Relaxed structures: PtAuCuAl

In PtAuCuAl at 9 GPa, every Cu atom was replaced by Ni or Ru. Each began in the structure of PtAuCuAl, and the atoms and the lattice relaxed at 9 GPa within its symmetry.

PtAuNiAl (Pmmm), at 9 GPa, relaxed in PBEsol (VASP):
{"group": "Pmmm", "cell": {"a": 3.655, "b": 3.735, "c": 3.901}, "sites": [["Al", "1a", 0, 0, 0], ["Au", "1d", 0.5, 0, 0.5], ["Ni", "1g", 0, 0.5, 0.5], ["Pt", "1f", 0.5, 0.5, 0]]}

PtAuRuAl (Pmmm), at 9 GPa, relaxed in PBEsol (VASP):
{"group": "Pmmm", "cell": {"a": 3.645, "b": 3.901, "c": 3.983}, "sites": [["Al", "1a", 0, 0, 0], ["Au", "1g", 0, 0.5, 0.5], ["Pt", "1d", 0.5, 0, 0.5], ["Ru", "1f", 0.5, 0.5, 0]]}
